Relaxed structures: PtNiCuAl3

One point defect at a time was put into PtNiCuAl3: Al vacancy (next to 6 Al, 3 Cu, 2 Ni and 3 Pt); Pt vacancy; Cu-on-Pt antisite. The perfect cell has 36 atoms. Its lattice was held, and the atoms relaxed.

PtNiCuAl3 (P3m1), relaxed in r2SCAN:
{"group": "P3m1", "cell": {"a": 4.187, "c": 5.155}, "sites": [["Al", "1a", 0, 0, 0.4905], ["Al", "1b", "1/3", "2/3", 0.8469], ["Al", "1c", "2/3", "1/3", 0.1634], ["Cu", "1b", "1/3", "2/3", 0.3289], ["Ni", "1a", 0, 0, 0.0022], ["Pt", "1c", "2/3", "1/3", 0.6681]]}

PtNiCuAl3 (P3m1), relaxed in r2SCAN+SOC:
{"group": "P3m1", "cell": {"a": 4.186, "c": 5.15}, "sites": [["Al", "1a", 0, 0, 0.4907], ["Al", "1b", "1/3", "2/3", 0.8463], ["Al", "1c", "2/3", "1/3", 0.1637], ["Cu", "1b", "1/3", "2/3", 0.3292], ["Ni", "1a", 0, 0, 0.0017], ["Pt", "1c", "2/3", "1/3", 0.6684]]}

A neutral Al vacancy (next to 6 Al, 3 Cu, 2 Ni and 3 Pt) in PtNiCuAl3 (P3m1), 36-atom cell, relaxed in r2SCAN:
{"group": "P31m", "cell": {"a": 7.252, "c": 10.309}, "sites": [["Al", "1a", 0, 0, 0.7449], ["Al", "2b", "1/3", "2/3", 0.2358], ["Al", "2b", "1/3", "2/3", 0.7401], ["Al", "3c", 0, 0.3281, 0.9328], ["Al", "3c", 0, 0.3307, 0.4183], ["Al", "3c", 0, 0.6447, 0.0826], ["Al", "3c", 0, 0.6651, 0.5807], ["Cu", "3c", 0, 0.2074, 0.1848], ["Cu", "3c", 0, 0.3313, 0.6637], ["Ni", "1a", 0, 0, 0.5062], ["Ni", "1a", 0, 0, 0.9859], ["Ni", "2b", "1/3", "2/3", 0.4933], ["Ni", "2b", "1/3", "2/3", 0.9909], ["Pt", "3c", 0, 0.6599, 0.3355], ["Pt", "3c", 0, 0.6626, 0.8342]]}

A neutral Al vacancy (next to 6 Al, 3 Cu, 2 Ni and 3 Pt) in PtNiCuAl3 (P3m1), 36-atom cell, relaxed in PBEsol:
{"group": "P31m", "cell": {"a": 7.245, "c": 10.292}, "sites": [["Al", "1a", 0, 0, 0.2549], ["Al", "2b", "1/3", "2/3", 0.2604], ["Al", "2b", "1/3", "2/3", 0.7647], ["Al", "3c", 0, 0.3353, 0.4193], ["Al", "3c", 0, 0.3558, 0.917], ["Al", "3c", 0, 0.6698, 0.582], ["Al", "3c", 0, 0.6723, 0.0668], ["Cu", "3c", 0, 0.6692, 0.3353], ["Cu", "3c", 0, 0.7934, 0.8146], ["Ni", "1a", 0, 0, 0.0138], ["Ni", "1a", 0, 0, 0.4944], ["Ni", "2b", "1/3", "2/3", 0.0102], ["Ni", "2b", "1/3", "2/3", 0.5081], ["Pt", "3c", 0, 0.3377, 0.1658], ["Pt", "3c", 0, 0.3399, 0.6642]]}

A neutral Al vacancy (next to 6 Al, 3 Cu, 2 Ni and 3 Pt) in PtNiCuAl3 (P3m1), 36-atom cell, relaxed in r2SCAN+SOC:
{"group": "P31m", "cell": {"a": 7.25, "c": 10.3}, "sites": [["Al", "1a", 0, 0, 0.2553], ["Al", "2b", "1/3", "2/3", 0.2597], ["Al", "2b", "1/3", "2/3", 0.7639], ["Al", "3c", 0, 0.3348, 0.4193], ["Al", "3c", 0, 0.3554, 0.9173], ["Al", "3c", 0, 0.6692, 0.5818], ["Al", "3c", 0, 0.6719, 0.0675], ["Cu", "3c", 0, 0.6686, 0.3362], ["Cu", "3c", 0, 0.7931, 0.815], ["Ni", "1a", 0, 0, 0.0143], ["Ni", "1a", 0, 0, 0.4947], ["Ni", "2b", "1/3", "2/3", 0.0093], ["Ni", "2b", "1/3", "2/3", 0.5069], ["Pt", "3c", 0, 0.3372, 0.1656], ["Pt", "3c", 0, 0.34, 0.6643]]}

A neutral Pt vacancy in PtNiCuAl3 (P3m1), 36-atom cell, relaxed in r2SCAN:
{"group": "P31m", "cell": {"a": 7.252, "c": 10.309}, "sites": [["Al", "1a", 0, 0, 0.0877], ["Al", "1a", 0, 0, 0.5685], ["Al", "2b", "1/3", "2/3", 0.0826], ["Al", "2b", "1/3", "2/3", 0.582], ["Al", "3c", 0, 0.3204, 0.2504], ["Al", "3c", 0, 0.3332, 0.7456], ["Al", "3c", 0, 0.6678, 0.9229], ["Al", "3c", 0, 0.6801, 0.419], ["Cu", "3c", 0, 0.6627, 0.1659], ["Cu", "3c", 0, 0.6665, 0.6598], ["Ni", "3c", 0, 0.3374, 0.5004], ["Ni", "3c", 0, 0.338, 0.0051], ["Pt", "1a", 0, 0, 0.8338], ["Pt", "2b", "1/3", "2/3", 0.3348], ["Pt", "2b", "1/3", "2/3", 0.835]]}

A neutral Pt vacancy in PtNiCuAl3 (P3m1), 36-atom cell, relaxed in PBEsol:
{"group": "P31m", "cell": {"a": 7.245, "c": 10.292}, "sites": [["Al", "1a", 0, 0, 0.432], ["Al", "1a", 0, 0, 0.9119], ["Al", "2b", "1/3", "2/3", 0.4182], ["Al", "2b", "1/3", "2/3", 0.9175], ["Al", "3c", 0, 0.3196, 0.581], ["Al", "3c", 0, 0.3321, 0.0769], ["Al", "3c", 0, 0.667, 0.2545], ["Al", "3c", 0, 0.6809, 0.7495], ["Cu", "3c", 0, 0.3337, 0.3393], ["Cu", "3c", 0, 0.3388, 0.8335], ["Ni", "3c", 0, 0.6618, 0.5], ["Ni", "3c", 0, 0.6621, 0.9955], ["Pt", "1a", 0, 0, 0.1662], ["Pt", "2b", "1/3", "2/3", 0.1652], ["Pt", "2b", "1/3", "2/3", 0.6655]]}

A neutral Pt vacancy in PtNiCuAl3 (P3m1), 36-atom cell, relaxed in r2SCAN+SOC:
{"group": "P31m", "cell": {"a": 7.25, "c": 10.3}, "sites": [["Al", "1a", 0, 0, 0.4312], ["Al", "1a", 0, 0, 0.9122], ["Al", "2b", "1/3", "2/3", 0.4178], ["Al", "2b", "1/3", "2/3", 0.9173], ["Al", "3c", 0, 0.32, 0.5809], ["Al", "3c", 0, 0.3321, 0.0774], ["Al", "3c", 0, 0.6667, 0.2544], ["Al", "3c", 0, 0.6793, 0.7497], ["Cu", "3c", 0, 0.3335, 0.3399], ["Cu", "3c", 0, 0.3374, 0.8339], ["Ni", "3c", 0, 0.6619, 0.9954], ["Ni", "3c", 0, 0.6625, 0.4998], ["Pt", "1a", 0, 0, 0.1659], ["Pt", "2b", "1/3", "2/3", 0.1649], ["Pt", "2b", "1/3", "2/3", 0.6651]]}

A neutral Cu-on-Pt antisite in PtNiCuAl3 (P3m1), 36-atom cell, relaxed in r2SCAN:
{"group": "P31m", "cell": {"a": 7.252, "c": 10.309}, "sites": [["Al", "1a", 0, 0, 0.0849], ["Al", "1a", 0, 0, 0.5789], ["Al", "2b", "1/3", "2/3", 0.0817], ["Al", "2b", "1/3", "2/3", 0.5812], ["Al", "3c", 0, 0.3288, 0.2472], ["Al", "3c", 0, 0.3328, 0.7452], ["Al", "3c", 0, 0.6668, 0.9233], ["Al", "3c", 0, 0.6704, 0.4218], ["Cu", "1a", 0, 0, 0.3359], ["Cu", "3c", 0, 0.6659, 0.1655], ["Cu", "3c", 0, 0.6659, 0.663], ["Ni", "3c", 0, 0.332, 0.4994], ["Ni", "3c", 0, 0.3348, 0.0029], ["Pt", "1a", 0, 0, 0.8347], ["Pt", "2b", "1/3", "2/3", 0.3337], ["Pt", "2b", "1/3", "2/3", 0.8338]]}

A neutral Cu-on-Pt antisite in PtNiCuAl3 (P3m1), 36-atom cell, relaxed in PBEsol:
{"group": "P31m", "cell": {"a": 7.245, "c": 10.292}, "sites": [["Al", "1a", 0, 0, 0.4211], ["Al", "1a", 0, 0, 0.9149], ["Al", "2b", "1/3", "2/3", 0.419], ["Al", "2b", "1/3", "2/3", 0.9185], ["Al", "3c", 0, 0.3297, 0.5778], ["Al", "3c", 0, 0.3332, 0.0764], ["Al", "3c", 0, 0.6673, 0.255], ["Al", "3c", 0, 0.6716, 0.753], ["Cu", "1a", 0, 0, 0.6639], ["Cu", "3c", 0, 0.3342, 0.336], ["Cu", "3c", 0, 0.3349, 0.8338], ["Ni", "3c", 0, 0.6653, 0.9979], ["Ni", "3c", 0, 0.6678, 0.5013], ["Pt", "1a", 0, 0, 0.1653], ["Pt", "2b", "1/3", "2/3", 0.1664], ["Pt", "2b", "1/3", "2/3", 0.6665]]}

A neutral Cu-on-Pt antisite in PtNiCuAl3 (P3m1), 36-atom cell, relaxed in r2SCAN+SOC:
{"group": "P31m", "cell": {"a": 7.25, "c": 10.3}, "sites": [["Al", "1a", 0, 0, 0.421], ["Al", "1a", 0, 0, 0.9152], ["Al", "2b", "1/3", "2/3", 0.4186], ["Al", "2b", "1/3", "2/3", 0.9183], ["Al", "3c", 0, 0.3297, 0.5782], ["Al", "3c", 0, 0.3332, 0.077], ["Al", "3c", 0, 0.6671, 0.2546], ["Al", "3c", 0, 0.671, 0.7528], ["Cu", "1a", 0, 0, 0.6642], ["Cu", "3c", 0, 0.334, 0.8344], ["Cu", "3c", 0, 0.334, 0.3369], ["Ni", "3c", 0, 0.6651, 0.9974], ["Ni", "3c", 0, 0.6679, 0.5007], ["Pt", "1a", 0, 0, 0.1653], ["Pt", "2b", "1/3", "2/3", 0.166], ["Pt", "2b", "1/3", "2/3", 0.6662]]}
